Relaxed structures: GeSi3O8

One point defect at a time was put into GeSi3O8: Si vacancy (site 1 of 2); Ge vacancy. The perfect cell has 48 atoms. Its lattice was held, and the atoms relaxed.

A neutral Si vacancy (site 1 of 2) in GeSi3O8 (P2/m), 48-atom cell, spin-polarized, relaxed in PBEsol (VASP):
{"group": "C2/m", "cell": {"a": 8.495, "b": 10.936, "c": 9.501, "beta": 116.29}, "sites": [["Ge", "4e", 0.25, 0.25, 0], ["Ge", "4i", 0.2466, 0, 0.998], ["O", "4i", 0.0113, 0, 0.8368], ["O", "4i", 0.0195, 0.5, 0.8433], ["O", "4i", 0.2264, 0.5, 0.6493], ["O", "4i", 0.2353, 0, 0.6546], ["O", "8j", 0.0117, 0.2522, 0.8407], ["O", "8j", 0.0486, 0.3759, 0.4051], ["O", "8j", 0.0556, 0.138, 0.3998], ["O", "8j", 0.1965, 0.1254, 0.1025], ["O", "8j", 0.2005, 0.3751, 0.1044], ["O", "8j", 0.2243, 0.2481, 0.6512], ["Si", "2d", 0, 0.5, 0.5], ["Si", "4h", 0, 0.2446, 0.5], ["Si", "8j", 0.128, 0.3777, 0.2582], ["Si", "8j", 0.1285, 0.1255, 0.2584]]}
